Relaxed structures: RhZn2Ga

Films of RhZn2Ga with (0001) faces were cut to different thicknesses. Each has the bulk's composition, and bare surfaces. Indices refer to the conventional cell of the ordered crystal (P63/mmc). The in-plane lattice was held at the bulk's, and all atoms relaxed.

RhZn2Ga (P63/mmc), relaxed in PBEsol:
{"group": "P6_3/mmc", "cell": {"a": 4.173, "c": 7.912}, "sites": [["Ga", "2b", 0, 0, 0.25], ["Rh", "2c", "1/3", "2/3", 0.25], ["Zn", "4f", "1/3", "2/3", 0.5756]]}

RhZn2Ga (P63/mmc), relaxed in r2SCAN+D3(BJ):
{"group": "P6_3/mmc", "cell": {"a": 4.167, "c": 7.899}, "sites": [["Ga", "2b", 0, 0, 0.25], ["Rh", "2c", "1/3", "2/3", 0.25], ["Zn", "4f", "1/3", "2/3", 0.5761]]}

The (0001) surface of RhZn2Ga (P63/mmc), 4.0 Å film, relaxed in r2SCAN:
4
Lattice="4.1836 0 0 -2.0918 3.6231 0 0 0 15.7589" pbc="T T F"
Zn 2.092 1.208 6.639
Ga 0 0 7.879
Rh 0 2.415 7.879
Zn 2.092 1.208 9.12

The (0001) surface of RhZn2Ga (P63/mmc), 4.0 Å film, relaxed in PBEsol:
4
Lattice="4.1727 0 0 -2.0864 3.6137 0 0 0 15.7589" pbc="T T F"
Zn 2.086 1.205 6.634
Ga 0 0 7.879
Rh 0 2.409 7.879
Zn 2.086 1.205 9.125

The (0001) surface of RhZn2Ga (P63/mmc), 4.0 Å film, relaxed in r2SCAN+D3(BJ):
4
Lattice="4.1671 0 0 -2.0835 3.6088 0 0 0 15.7589" pbc="T T F"
Zn 2.084 1.203 6.634
Ga 0 0 7.879
Rh 0 2.406 7.879
Zn 2.084 1.203 9.125

The (0001) surface of RhZn2Ga (P63/mmc), 7.9 Å film, relaxed in r2SCAN:
8
Lattice="4.1836 0 0 -2.0918 3.6231 0 0 0 19.7146" pbc="T T F"
Zn 2.092 1.208 6.717
Ga 0 0 7.503
Rh 0 2.415 7.844
Zn 2.092 1.208 9.33
Zn 0 2.415 10.384
Rh 2.092 1.208 11.871
Ga 0 0 12.212
Zn 0 2.415 12.998

The (0001) surface of RhZn2Ga (P63/mmc), 7.9 Å film, relaxed in PBEsol:
8
Lattice="4.1727 0 0 -2.0864 3.6137 0 0 0 19.7146" pbc="T T F"
Zn 2.086 1.205 6.721
Ga 0 0 7.56
Rh 0 2.409 7.854
Zn 2.086 1.205 9.329
Zn 0 2.409 10.385
Rh 2.086 1.205 11.861
Ga 0 0 12.154
Zn 0 2.409 12.994

The (0001) surface of RhZn2Ga (P63/mmc), 7.9 Å film, relaxed in r2SCAN+D3(BJ):
8
Lattice="4.1671 0 0 -2.0835 3.6088 0 0 0 19.7146" pbc="T T F"
Zn 2.084 1.203 6.715
Ga 0 0 7.52
Rh 0 2.406 7.853
Zn 2.084 1.203 9.328
Zn 0 2.406 10.386
Rh 2.084 1.203 11.861
Ga 0 0 12.194
Zn 0 2.406 12.999

The (0001) surface of RhZn2Ga (P63/mmc), 11.9 Å film, relaxed in r2SCAN:
12
Lattice="4.1836 0 0 -2.0918 3.6231 0 0 0 23.6703" pbc="T T F"
Zn 2.092 1.208 6.687
Ga 0 0 7.525
Rh 0 2.415 7.811
Zn 2.092 1.208 9.277
Zn 0 2.415 10.388
Ga 0 0 11.835
Rh 2.092 1.208 11.835
Zn 0 2.415 13.283
Zn 2.092 1.208 14.393
Rh 0 2.415 15.86
Ga 0 0 16.145
Zn 2.092 1.208 16.984

The (0001) surface of RhZn2Ga (P63/mmc), 11.9 Å film, relaxed in PBEsol:
12
Lattice="4.1727 0 0 -2.0864 3.6137 0 0 0 23.6703" pbc="T T F"
Zn 2.086 1.205 6.705
Ga 0 0 7.609
Rh 0 2.409 7.836
Zn 2.086 1.205 9.292
Zn 0 2.409 10.403
Ga 0 0 11.835
Rh 2.086 1.205 11.835
Zn 0 2.409 13.268
Zn 2.086 1.205 14.379
Rh 0 2.409 15.834
Ga 0 0 16.061
Zn 2.086 1.205 16.966

The (0001) surface of RhZn2Ga (P63/mmc), 11.9 Å film, relaxed in r2SCAN+D3(BJ):
12
Lattice="4.1671 0 0 -2.0835 3.6088 0 0 0 23.6703" pbc="T T F"
Zn 2.084 1.203 6.701
Ga 0 0 7.565
Rh 0 2.406 7.835
Zn 2.084 1.203 9.29
Zn 0 2.406 10.404
Ga 0 0 11.835
Rh 2.084 1.203 11.835
Zn 0 2.406 13.266
Zn 2.084 1.203 14.38
Rh 0 2.406 15.835
Ga 0 0 16.105
Zn 2.084 1.203 16.969

The (0001) surface of RhZn2Ga (P63/mmc), 15.8 Å film, relaxed in r2SCAN:
16
Lattice="4.1836 0 0 -2.0918 3.6231 0 0 0 27.626" pbc="T T F"
Zn 2.092 1.208 6.697
Ga 0 0 7.504
Rh 0 2.415 7.827
Zn 2.092 1.208 9.277
Zn 0 2.415 10.399
Ga 0 0 11.805
Rh 2.092 1.208 11.83
Zn 0 2.415 13.203
Zn 2.092 1.208 14.423
Ga 0 0 15.821
Rh 0 2.415 15.796
Zn 2.092 1.208 17.227
Zn 0 2.415 18.349
Rh 2.092 1.208 19.799
Ga 0 0 20.122
Zn 0 2.415 20.929

The (0001) surface of RhZn2Ga (P63/mmc), 15.8 Å film, relaxed in PBEsol:
16
Lattice="4.1727 0 0 -2.0864 3.6137 0 0 0 27.626" pbc="T T F"
Zn 2.086 1.205 6.728
Ga 0 0 7.588
Rh 0 2.409 7.865
Zn 2.086 1.205 9.305
Zn 0 2.409 10.425
Ga 0 0 11.823
Rh 2.086 1.205 11.845
Zn 0 2.409 13.206
Zn 2.086 1.205 14.42
Ga 0 0 15.803
Rh 0 2.409 15.781
Zn 2.086 1.205 17.201
Zn 0 2.409 18.321
Rh 2.086 1.205 19.761
Ga 0 0 20.038
Zn 0 2.409 20.898

The (0001) surface of RhZn2Ga (P63/mmc), 15.8 Å film, relaxed in r2SCAN+D3(BJ):
16
Lattice="4.1671 0 0 -2.0835 3.6088 0 0 0 27.626" pbc="T T F"
Zn 2.084 1.203 6.726
Ga 0 0 7.555
Rh 0 2.406 7.866
Zn 2.084 1.203 9.305
Zn 0 2.406 10.428
Ga 0 0 11.822
Rh 2.084 1.203 11.846
Zn 0 2.406 13.204
Zn 2.084 1.203 14.422
Ga 0 0 15.804
Rh 0 2.406 15.78
Zn 2.084 1.203 17.198
Zn 0 2.406 18.321
Rh 2.084 1.203 19.76
Ga 0 0 20.071
Zn 0 2.406 20.9
